Relaxed structures: Ge2SeTe

In a sheet of Ge2SeTe, every Ge atom was replaced by Cd, Sn or Pb. Each began in the structure of Ge2SeTe, and the atoms and the in-plane lattice relaxed within its symmetry.

A sheet of Cd2SeTe, unstable to distortion according to a learned potential, relaxed in PBEsol (GPAW):
4
Lattice="3.9604 0 0 0 3.9604 0 0 0 16.0707" pbc="T T F"
Se 1.98 2.72 6.311
Cd 0 0.74 6.815
Cd 1.98 2.72 9.01
Te 0 0.74 9.775

A sheet of Sn2SeTe, relaxed in PBEsol (GPAW):
4
Lattice="4.3414 0 0 0 4.423 0 0 0 16.0297" pbc="T T F"
Sn 0 0.645 6.582
Se 2.171 3.145 6.551
Sn 2.171 3.035 9.234
Te 0 0.905 9.467

A sheet of Pb2SeTe, relaxed in PBEsol (GPAW):
4
Lattice="4.4425 0 0 0 4.4648 0 0 0 16.3197" pbc="T T F"
Se 2.221 3.127 6.598
Pb 0 0.733 6.712
Pb 2.221 3.075 9.386
Te 0 0.868 9.695

A sheet of Sn2SeTe, held on the lattice of Ge2SeTe, relaxed in PBEsol (GPAW):
4
Lattice="4.052 0 0 0 4.1957 0 0 0 15.7625" pbc="T T F"
Se 2.026 2.882 6.404
Sn 0 0.784 6.56
Sn 2.026 2.882 9.109
Te 0 0.784 9.576
